Relaxed structures: CsNdS2

Films of CsNdS2 with (11-20) faces were cut to different thicknesses. Each has the bulk's composition, and bare surfaces. The in-plane lattice was held at the bulk's, and all atoms relaxed.

CsNdS2 (R-3m), spin-polarized, relaxed in PBEsol (VASP):
{"group": "R-3m", "cell": {"a": 4.163, "c": 23.732}, "sites": [["Cs", "3a", 0, 0, 0], ["Nd", "3b", 0, 0, 0.5], ["S", "6c", 0, 0, 0.228]]}

The (11-20) surface of CsNdS2 (R-3m), 4.2 Å film, spin-polarized, relaxed in PBEsol (VASP):
8
Lattice="8.2679 0.007 0 -2.1022 6.8977 0 0 0 15.0848" pbc="T T F"
Cs -1.051 3.449 6.177
S 1.99 1.523 6.547
S 4.175 5.382 6.547
Nd 4.134 0.003 7.108
Nd 3.083 3.452 7.976
S 5.226 1.933 8.537
S 0.939 4.972 8.537
Cs 0 0 8.907

The (11-20) surface of CsNdS2 (R-3m), 6.3 Å film, spin-polarized, relaxed in PBEsol (VASP):
12
Lattice="8.2679 0.007 0 -2.1022 6.8977 0 0 0 17.1696" pbc="T T F"
Cs -1.051 3.449 6.209
S 2.155 1.746 6.559
S 4.011 5.159 6.559
Nd 4.134 0.003 6.756
Cs 0 0 8.585
S 5.299 1.667 8.585
Nd 3.083 3.452 8.585
S 0.867 5.238 8.585
Nd 4.134 0.003 10.413
S 2.155 1.746 10.611
S 4.011 5.159 10.611
Cs -1.051 3.449 10.961
